In4GaP2Sb3 (R3m)

The starting structure is that of InSb (F-43m), with 2/5 of the Sb replaced by P and 1/5 of the In replaced by Ga in one ordered arrangement.

The geometry is from PBE (VASP, 450 eV cutoff) under symmetry constraints. Values from the machine-learned potential PET-OMat-S follow a separate relaxation.

Computing times, on virtual CPUs of a shared server
Method | k-points | One run
PBE (VASP) | 6×6×6 | 5 min on 1 CPU
revTPSS (VASP) | 6×6×6 | 17 min on 2 CPUs
PET-OMat-S | n/a | under 1 s on 1 CPU
One run is the wall time to compute the 10-atom cell from scratch, at fixed geometry with those k-points, plus any analysis of its bands, orbitals and charges, which differs between methods.

The formation energy's elemental references include orthorhombic P.

The crystal is trigonal, R3m (No. 160, hexagonal axes), with a = 4.441 Å, c = 54.478 Å. Its sites are P 3a (0, 0, 0.4507), 3a (0, 0, 0.8454); Ga 3a (0, 0, 0.4068); In 3a (0, 0, 0.0050), 3a (0, 0, 0.7977), 3a (0, 0, 0.1922), 3a (0, 0, 0.5988); Sb 3a (0, 0, 0.0573), 3a (0, 0, 0.2451), 3a (0, 0, 0.6510). Ga has 1 P at 2.39 and 3 Sb at 2.71 Å.

Method | Formation energy (eV/atom) | Volume per atom (Å³) | Bulk modulus (GPa) | Highest TO phonon at Γ (cm⁻¹)
PBE | −0.134 | 31.02 | n/a | 316
PET-OMat-S | −0.131 | 31.01 | 43 | 321

It has no band gap in PBE. Local-orbital PBE+D3(BJ) in the program CP2K has no result, as its relaxation didn't settle in 14 steps.

At 0 K, PBE finds no imaginary vibration at the zone centre.